Relaxed structures: Cu3AsS4

In Cu3AsS4, one Cu atom in 12 (site 1 of 2) was replaced by Ni, Hg or Pb. All runs used one cell of 32 atoms, in which the atoms and the lattice relaxed.

Cu3AsS4 (Pmn21), relaxed in r2SCAN+rVV10:
{"group": "Pmn2_1", "cell": {"a": 7.338, "b": 6.377, "c": 6.106}, "sites": [["As", "2a", 0, 0.83, 0.4996], ["Cu", "2a", 0, 0.1595, 0.0016], ["Cu", "4b", 0.2492, 0.3282, 0.5069], ["S", "2a", 0, 0.1583, 0.3729], ["S", "2a", 0, 0.8268, 0.8667], ["S", "4b", 0.2496, 0.6621, 0.3762]]}

Ni substituting for Cu (site 1 of 2) in Cu3AsS4 (Pmn21), 1 in 12, relaxed in r2SCAN:
32
Lattice="0 6.3726 6.1208 0 -6.3854 6.1341 7.37 -0.0064 6.1275" pbc="T T T"
As 0 1.056 3.065
S 1.824 2.163 3.814
S 0 -1.061 3.928
Cu 1.853 -4.262 6.118
Ni 0 -1.087 6.096
As 3.684 -1.107 6.13
Cu 1.804 2.068 6.094
Cu 0 5.36 6.115
S 0 -5.272 6.943
S 5.553 -2.175 6.9
S 1.756 -2.122 6.878
S 0 0.971 6.887
S 3.683 1.019 6.89
S 1.817 4.204 6.893
Cu 1.841 -2.084 9.135
Cu 5.529 4.295 9.129
Cu 3.677 -5.349 9.172
Cu 5.544 -2.102 9.162
Cu 3.693 1.03 9.165
As 0 1.092 9.176
Cu 1.826 4.277 9.155
S 5.546 2.157 9.941
S 5.523 -4.237 9.976
S 3.684 -1.1 9.994
S 0 -1.001 9.975
S 1.847 2.142 9.969
S 3.686 5.279 9.988
Cu 5.517 -4.268 12.246
Cu 5.566 2.061 12.222
As 3.686 -1.113 12.257
S 5.614 -2.129 13.006
S 3.687 1.012 13.017

Ni substituting for Cu (site 1 of 2) in Cu3AsS4 (Pmn21), 1 in 12, relaxed in PBEsol:
32
Lattice="0 6.321 6.0767 0 -6.3326 6.0888 7.3254 -0.0058 6.0827" pbc="T T T"
As 0 1.043 3.044
S 1.836 2.16 3.793
S 0 -1.088 3.897
Ni 0 -1.082 6.043
Cu 1.795 2.048 6.047
Cu 1.843 -4.23 6.08
As 3.663 -1.101 6.09
Cu 0 5.314 6.064
S 1.727 -2.117 6.839
S 0 0.958 6.798
S 0 -5.233 6.864
S 5.547 -2.17 6.856
S 3.656 1.041 6.85
S 1.778 4.157 6.85
Cu 3.656 -5.296 9.107
Cu 1.83 -2.062 9.075
Cu 5.505 -2.088 9.095
Cu 3.669 1.031 9.101
As 0 1.092 9.103
Cu 1.82 4.239 9.089
Cu 5.496 4.265 9.069
S 5.464 -4.189 9.919
S 3.664 -1.081 9.894
S 0 -1.016 9.904
S 1.862 2.138 9.913
S 5.49 2.154 9.876
S 3.661 5.246 9.888
Cu 5.53 2.043 12.129
Cu 5.482 -4.236 12.163
As 3.662 -1.107 12.173
S 5.599 -2.123 12.922
S 3.669 1.035 12.933

Ni substituting for Cu (site 1 of 2) in Cu3AsS4 (Pmn21), 1 in 12, relaxed in r2SCAN+rVV10:
32
Lattice="0 6.3429 6.1001 0 -6.3549 6.1126 7.3337 -0.006 6.1064" pbc="T T T"
As 0 1.048 3.054
S 1.818 2.156 3.803
S 0 -1.062 3.917
Cu 1.847 -4.243 6.095
Ni 0 -1.079 6.073
As 3.665 -1.103 6.11
Cu 1.797 2.057 6.07
Cu 0 5.338 6.091
S 0 -5.245 6.917
S 5.529 -2.166 6.877
S 1.745 -2.115 6.856
S 0 0.968 6.864
S 3.664 1.017 6.87
S 1.805 4.183 6.87
Cu 3.658 -5.323 9.141
Cu 1.831 -2.072 9.102
Cu 5.517 -2.089 9.126
Cu 3.675 1.026 9.134
As 0 1.089 9.143
Cu 1.817 4.26 9.12
Cu 5.502 4.277 9.096
S 5.491 -4.213 9.943
S 0 -1 9.942
S 1.842 2.136 9.937
S 5.516 2.15 9.909
S 3.666 -1.093 9.96
S 3.667 5.255 9.954
Cu 5.487 -4.249 12.201
As 3.669 -1.109 12.217
Cu 5.537 2.051 12.176
S 5.588 -2.121 12.963
S 3.67 1.011 12.977

Ni substituting for Cu (site 1 of 2) in Cu3AsS4 (Pmn21), 1 in 12, relaxed in HSE06:
32
Lattice="0 6.4331 6.1566 0 -6.4443 6.1682 7.3699 -0.0056 6.1624" pbc="T T T"
As 0 1.084 3.088
S 1.793 2.161 3.813
S 0 -0.974 3.943
Cu 1.85 -4.305 6.142
Ni 0 -1.014 6.133
Cu 1.825 2.077 6.119
As 3.659 -1.114 6.161
Cu 0 5.427 6.179
S 5.475 -2.178 6.909
S 1.776 -2.116 6.887
S 3.689 0.959 6.921
S 1.895 4.261 6.903
S 0 -5.315 7.046
S 0 1.037 7.011
Cu 3.681 -5.451 9.24
Cu 1.822 -2.102 9.177
Cu 5.563 -2.107 9.202
Cu 3.689 0.988 9.235
As 0 1.095 9.242
Cu 1.806 4.331 9.197
Cu 5.548 4.337 9.172
S 5.573 -4.291 9.993
S 0 -0.96 10.035
S 1.796 2.148 9.988
S 5.577 2.156 9.976
S 3.688 -1.145 10.112
S 3.682 5.293 10.106
Cu 5.52 -4.31 12.305
As 3.711 -1.119 12.323
Cu 5.545 2.072 12.282
S 5.594 -2.122 13.049
S 3.681 0.954 13.083

Hg substituting for Cu (site 1 of 2) in Cu3AsS4 (Pmn21), 1 in 12, relaxed in r2SCAN:
32
Lattice="0 6.4592 6.1921 0 -6.437 6.1689 7.5131 0.0111 6.1805" pbc="T T T"
As 0 1.182 3.056
S 0 -1.07 3.613
S 1.967 2.163 3.879
Cu 1.904 -4.364 6.118
Hg 0 -0.997 6.122
Cu 1.938 2.155 6.138
Cu 0 5.446 6.138
As 3.797 -1.067 6.175
S 0 -5.297 6.917
S 5.63 -2.13 6.921
S 1.883 4.318 6.933
S 2.062 -2.267 7.041
S 3.745 1.025 6.986
S 0 1.371 7.053
Cu 5.575 -2.129 9.207
Cu 1.938 4.319 9.218
Cu 3.766 -5.414 9.257
Cu 1.887 -2.126 9.32
Cu 3.747 1.034 9.268
Cu 5.626 4.322 9.332
As 0 1.149 9.356
S 5.572 -4.254 10.035
S 0 -1.055 10.018
S 1.941 2.194 10.047
S 3.764 -1.091 10.094
S 5.546 2.174 10.06
S 3.749 5.357 10.106
Cu 5.609 -4.352 12.299
Cu 5.575 2.166 12.318
As 3.716 -1.055 12.356
S 5.451 -2.255 13.221
S 3.768 1.036 13.167

Hg substituting for Cu (site 1 of 2) in Cu3AsS4 (Pmn21), 1 in 12, relaxed in PBEsol:
32
Lattice="0 6.4091 6.1455 0 -6.3909 6.1265 7.4482 0.0091 6.136" pbc="T T T"
As 0 1.166 3.036
S 0 -1.078 3.598
S 1.956 2.149 3.857
Cu 1.884 -4.335 6.077
As 3.76 -1.056 6.127
Hg 0 -0.982 6.095
Cu 1.926 2.139 6.098
Cu 0 5.392 6.109
S 0 -5.272 6.849
S 5.607 -2.13 6.878
S 3.717 1.054 6.942
S 1.841 4.27 6.888
S 2.017 -2.27 6.999
S 0 1.374 6.982
Cu 5.53 -2.112 9.136
Cu 1.918 4.288 9.146
Cu 3.734 -5.38 9.188
Cu 1.863 -2.116 9.249
Cu 3.714 1.02 9.197
As 0 1.131 9.293
Cu 5.585 4.284 9.259
S 5.507 -4.21 9.971
S 0 -1.079 9.971
S 3.726 -1.087 9.98
S 1.941 2.19 9.98
S 5.492 2.158 9.993
S 3.722 5.313 9.99
Cu 5.564 -4.326 12.213
Cu 5.522 2.148 12.234
As 3.689 -1.047 12.263
S 5.431 -2.261 13.135
S 3.732 1.063 13.078

Hg substituting for Cu (site 1 of 2) in Cu3AsS4 (Pmn21), 1 in 12, relaxed in r2SCAN+rVV10:
32
Lattice="0 6.4258 6.1699 0 -6.4021 6.1452 7.4788 0.0118 6.1575" pbc="T T T"
As 0 1.183 3.049
S 0 -1.062 3.6
S 1.965 2.151 3.866
Cu 1.896 -4.341 6.093
Hg 0 -0.988 6.101
Cu 1.93 2.142 6.114
Cu 0 5.416 6.117
As 3.779 -1.06 6.152
S 0 -5.268 6.893
S 5.609 -2.12 6.896
S 1.87 4.294 6.908
S 2.05 -2.256 7.017
S 3.728 1.025 6.962
S 0 1.371 7.03
Cu 3.749 -5.391 9.216
Cu 5.552 -2.115 9.169
Cu 3.73 1.023 9.229
Cu 1.927 4.299 9.181
Cu 1.877 -2.111 9.282
As 0 1.149 9.326
Cu 5.602 4.303 9.294
S 5.537 -4.228 9.999
S 0 -1.051 9.984
S 1.942 2.186 10.011
S 5.514 2.163 10.024
S 3.747 -1.087 10.056
S 3.731 5.327 10.068
Cu 5.583 -4.329 12.25
As 3.7 -1.048 12.309
Cu 5.549 2.153 12.272
S 3.751 1.037 13.12
S 5.429 -2.245 13.174

Hg substituting for Cu (site 1 of 2) in Cu3AsS4 (Pmn21), 1 in 12, relaxed in HSE06:
32
Lattice="0 6.4981 6.2158 0 -6.4698 6.1863 7.5702 0.0141 6.201" pbc="T T T"
As 0 1.208 3.087
S 0 -1.024 3.644
S 1.959 2.168 3.853
Cu 1.933 -4.404 6.135
Hg 0 -0.983 6.141
Cu 1.949 2.156 6.139
As 3.831 -1.086 6.204
Cu 0 5.54 6.162
S 5.635 -2.124 6.929
S 1.935 4.36 6.944
S 0 -5.275 7.007
S 2.102 -2.232 7.023
S 3.767 0.966 6.991
S 0 1.36 7.114
Cu 5.633 -2.143 9.249
Cu 3.791 -5.471 9.291
Cu 3.779 1.013 9.305
Cu 1.938 4.341 9.263
Cu 1.903 -2.106 9.352
As 0 1.181 9.384
Cu 5.667 4.377 9.367
S 5.644 -4.312 10.045
S 0 -0.969 10.021
S 1.927 2.172 10.06
S 5.611 2.182 10.054
S 3.802 -1.115 10.199
S 3.769 5.369 10.214
Cu 5.637 -4.39 12.336
Cu 5.621 2.17 12.34
As 3.739 -1.072 12.405
S 5.469 -2.218 13.224
S 3.803 0.98 13.192

Pb substituting for Cu (site 1 of 2) in Cu3AsS4 (Pmn21), 1 in 12, relaxed in r2SCAN:
32
Lattice="0 6.3837 6.1642 0 -6.3975 6.178 7.7161 -0.0069 6.1711" pbc="T T T"
As 0 1.239 3.01
S 0 -0.969 3.526
S 2.02 2.11 3.872
Cu 0 5.443 6.044
Cu 1.964 -4.349 6.061
Cu 1.969 2.09 6.134
As 3.992 -1.095 6.19
Pb 0 -1.364 6.269
S 0 -5.16 6.853
S 5.876 -2.083 6.883
S 1.84 4.307 6.876
S 3.847 0.994 6.958
S 0 1.324 7.025
S 2.485 -2.389 7.165
Cu 5.753 -2.071 9.196
Cu 1.963 4.319 9.189
Cu 3.861 -5.371 9.261
Cu 3.855 1.019 9.254
As 0 1.177 9.313
Cu 1.944 -2.124 9.392
Cu 5.772 4.266 9.385
S 0 -1.072 9.918
S 5.691 -4.214 9.987
S 5.696 2.103 10.043
S 2.025 2.177 9.98
S 3.877 -1.109 10.108
S 3.839 5.282 10.101
Cu 5.752 -4.356 12.232
Cu 5.747 2.083 12.305
As 3.724 -1.102 12.361
S 3.869 0.987 13.13
S 5.231 -2.396 13.337

Pb substituting for Cu (site 1 of 2) in Cu3AsS4 (Pmn21), 1 in 12, relaxed in PBEsol:
32
Lattice="0 6.3454 6.1267 0 -6.3389 6.1195 7.6417 0.0032 6.1231" pbc="T T T"
As 0 1.236 2.999
S 0 -0.984 3.526
S 2.022 2.108 3.859
Cu 1.929 -4.306 5.998
Cu 0 5.397 6.016
As 3.944 -1.067 6.13
Cu 1.959 2.094 6.104
Pb 0 -1.345 6.262
S 0 -5.137 6.769
S 5.835 -2.069 6.835
S 1.807 4.273 6.838
S 3.819 1.041 6.905
S 0 1.351 6.96
S 2.461 -2.403 7.126
Cu 5.702 -2.031 9.114
Cu 1.939 4.312 9.117
Cu 3.821 -5.324 9.165
Cu 3.821 1.018 9.169
As 0 1.192 9.247
Cu 1.914 -2.091 9.308
Cu 5.727 4.251 9.312
S 5.622 -4.156 9.898
S 0 -1.065 9.86
S 2.02 2.186 9.902
S 3.838 -1.085 9.98
S 5.619 2.111 9.983
S 3.804 5.257 9.984
Cu 5.712 -4.302 12.121
Cu 5.682 2.098 12.227
As 3.697 -1.064 12.253
S 3.823 1.044 13.028
S 5.181 -2.4 13.249

Pb substituting for Cu (site 1 of 2) in Cu3AsS4 (Pmn21), 1 in 12, relaxed in r2SCAN+rVV10:
32
Lattice="0 6.333 6.1328 0 -6.3543 6.1544 7.694 -0.0107 6.1436" pbc="T T T"
As 0 1.247 3.004
S 0 -0.954 3.516
S 2.017 2.096 3.854
Cu 1.96 -4.323 6.032
Cu 0 5.408 6.017
Cu 1.953 2.063 6.108
Pb 0 -1.428 6.233
As 3.987 -1.089 6.163
S 0 -5.111 6.832
S 1.823 4.271 6.844
S 5.871 -2.073 6.854
S 3.836 0.994 6.925
S 0 1.263 6.977
S 2.495 -2.379 7.148
Cu 1.95 4.289 9.144
Cu 3.846 -5.339 9.217
Cu 5.744 -2.055 9.155
Cu 3.848 1.004 9.206
As 0 1.171 9.265
Cu 5.761 4.244 9.342
Cu 1.933 -2.099 9.352
S 5.664 -4.189 9.942
S 0 -1.06 9.878
S 2.029 2.155 9.931
S 5.677 2.085 9.997
S 3.87 -1.109 10.063
S 3.824 5.235 10.052
Cu 5.734 -4.333 12.176
As 3.707 -1.1 12.307
Cu 5.741 2.053 12.252
S 3.858 0.984 13.069
S 5.199 -2.39 13.291

Pb substituting for Cu (site 1 of 2) in Cu3AsS4 (Pmn21), 1 in 12, relaxed in HSE06:
32
Lattice="0 6.4035 6.1754 0 -6.4233 6.1954 7.802 -0.0099 6.1854" pbc="T T T"
As 0 1.215 3.024
S 0 -0.948 3.55
S 1.924 2.1 3.816
Cu 2.019 -4.394 6.078
Cu 1.961 2.077 6.13
Cu 0 5.536 6.068
As 4.058 -1.107 6.214
Pb 0 -1.398 6.307
S 5.926 -2.067 6.878
S 1.876 4.346 6.868
S 0 -5.093 6.965
S 3.887 0.951 6.956
S 0 1.258 7.05
S 2.539 -2.36 7.152
Cu 5.819 -2.099 9.235
Cu 1.983 4.315 9.225
Cu 3.866 -5.423 9.296
Cu 3.936 0.991 9.286
As 0 1.211 9.336
Cu 1.954 -2.088 9.404
Cu 5.848 4.325 9.394
S 0 -0.989 9.923
S 5.743 -4.269 10.001
S 2.059 2.145 9.991
S 5.878 2.09 10.001
S 3.907 -1.147 10.194
S 3.895 5.266 10.184
Cu 5.783 -4.403 12.263
Cu 5.841 2.067 12.316
As 3.744 -1.117 12.4
S 3.915 0.941 13.141
S 5.263 -2.37 13.338
